Ba3SnI8 (P3m1)

Ba3SnI8 was derived from Pb3SnI8 (P3m1; itself made from PbI2 by substitution) by replacing Pb by Ba.

We optimised the atoms and lattice with plane-wave rev-vdW-DF2 in VASP, keeping the symmetry. We then ran the hybrid HSE06@PBE (GPAW) and r2SCAN (VASP) on the result.

Computing times, on virtual CPUs of a shared server
Method | k-points | One run
rev-vdW-DF2 (VASP) | 7×7×1 | not given
r2SCAN (VASP) | 7×7×1 | not given
HSE06@PBE (GPAW) | 4×4×1 | 1.9 min on 6 CPUs
One run is the wall time to compute the 12-atom cell from scratch, at fixed geometry with those k-points, plus any analysis of its bands, orbitals and charges, which differs between methods.

A machine-learned potential finds that this structure, once disturbed, distorts and gains at least 43 meV per atom. The HSE06@PBE k-mesh misses a band edge, which was reached by a step of 0.08 eV along the rev-vdW-DF2 bands. Spin-orbit coupling is left out of the properties listed below, though the crystal holds I. The formation energy's elemental references include the I2 molecule.

data_Ba3SnI8
_symmetry_space_group_name_H-M 'P3m1'
_symmetry_Int_Tables_number 156
_cell_length_a 4.946
_cell_length_b 4.946
_cell_length_c 27.256
_cell_angle_alpha 90
_cell_angle_beta 90
_cell_angle_gamma 120
loop_
_atom_site_label
_atom_site_fract_x
_atom_site_fract_y
_atom_site_fract_z
Sn1 0.3333 0.6667 0.7493
I1 0.3333 0.6667 0.1806
I2 0 0 0.8086
I3 0 0 0.0624
I4 0.6667 0.3333 0.924
I5 0.6667 0.3333 0.69
I6 0 0 0.3192
I7 0.3333 0.6667 0.4382
I8 0 0 0.5765
Ba1 0.3333 0.6667 0.9935
Ba2 0.6667 0.3333 0.25
Ba3 0.6667 0.3333 0.5076

Property | Method and value
Band gap (eV) | rev-vdW-DF2 gives 1.58, HSE06@PBE gives 2.27, r2SCAN gives 1.86
Formation energy (eV/atom) | rev-vdW-DF2 gives −1.746
Volume per atom (Å³) | rev-vdW-DF2 gives 48.11
Harmonic-mean electron mass (m_e) | rev-vdW-DF2 gives 0.502, r2SCAN gives 0.516

In rev-vdW-DF2 the gap is indirect; the valence edge is mainly I p and Sn s; the conduction edge is mainly Sn p.